Relaxed structures: AlBN2

One point defect at a time was put into strained AlBN2: N vacancy (next to 1 B); Al vacancy; H interstitial. The perfect cell has 36 atoms. Its lattice was held, and the atoms relaxed.

A neutral N vacancy (next to 1 B) in AlBN2 (P3m1), under -1% of biaxial strain in the (0001) plane, 36-atom cell, spin-polarized, relaxed in PBEsol (VASP):
{"group": "R3m", "cell": {"a": 8.468, "c": 14.046}, "sites": [["Al", "9b", 0.2024, 0.1012, 0.8319], ["Al", "9b", 0.2215, 0.4431, 0.8341], ["Al", "9b", 0.2216, 0.4433, 0.164], ["B", "3a", 0, 0, 0.0062], ["B", "3a", 0, 0, 0.3384], ["B", "3a", 0, 0, 0.6595], ["B", "18c", 0.0009, 0.3366, 0.338], ["N", "3a", 0, 0, 0.1148], ["N", "3a", 0, 0, 0.446], ["N", "9b", 0.2206, 0.1103, 0.6327], ["N", "9b", 0.2211, 0.4423, 0.6352], ["N", "9b", 0.2217, 0.4435, 0.9683], ["N", "18c", 0.0062, 0.3388, 0.4465]]}

A neutral Al vacancy in AlBN2 (P3m1), under -1% of biaxial strain in the (0001) plane, 36-atom cell, spin-polarized, relaxed in PBEsol (VASP):
{"group": "R3m", "cell": {"a": 8.468, "c": 14.046}, "sites": [["Al", "3a", 0, 0, 0.0553], ["Al", "3a", 0, 0, 0.3847], ["Al", "18c", 0.0094, 0.3411, 0.3885], ["B", "9b", 0.1083, 0.2167, 0.5592], ["B", "9b", 0.1091, 0.2182, 0.8944], ["B", "9b", 0.111, 0.5555, 0.8928], ["N", "3a", 0, 0, 0.1894], ["N", "3a", 0, 0, 0.519], ["N", "3a", 0, 0, 0.868], ["N", "9b", 0.1047, 0.2095, 0.6643], ["N", "9b", 0.1077, 0.5539, 0.6709], ["N", "9b", 0.1104, 0.5552, 0.0006], ["N", "18c", 0.001, 0.3334, 0.8558]]}

A neutral H interstitial in AlBN2 (P3m1), under -1% of biaxial strain in the (0001) plane, 36-atom cell, spin-polarized, relaxed in PBEsol (VASP):
37
Lattice="-4.2339 -2.4444 4.682 0 4.8889 4.682 -4.2339 2.4444 -4.682" pbc="T T T"
N -4.265 2.418 -1.588
B -1.747 2.226 -0.104
B -4.274 2.435 -0.054
B -5.577 4.904 -0.064
B -6.942 2.524 -0.022
N -1.521 0.744 0.465
N -7.075 0.817 0.487
N -4.284 0.762 0.492
N -5.566 3.237 0.47
N -2.918 3.163 0.465
N -4.219 5.687 0.47
Al -7.087 0.787 2.349
Al -1.43 0.805 2.347
Al -2.819 3.21 2.347
Al -4.272 0.768 2.403
Al -5.616 3.228 2.378
Al -4.239 5.676 2.364
N -5.71 -0.062 3.104
N -2.823 0.006 3.141
N -7.011 2.394 3.14
N -4.207 2.404 3.14
N -1.369 2.444 3.084
N -2.84 4.839 3.094
N -5.653 4.86 3.117
B -7.019 2.405 4.635
B -2.829 4.822 4.628
B -5.642 4.866 4.643
B -4.088 2.467 4.66
H -4.852 0.433 5.033
N -5.63 3.206 5.169
N -2.78 3.302 5.152
N -3.809 1.036 5.312
Al -5.663 3.21 7.031
Al -4.151 0.838 7.132
Al -2.813 3.263 7.06
N -4.233 2.472 7.822
B -4.226 2.46 9.317
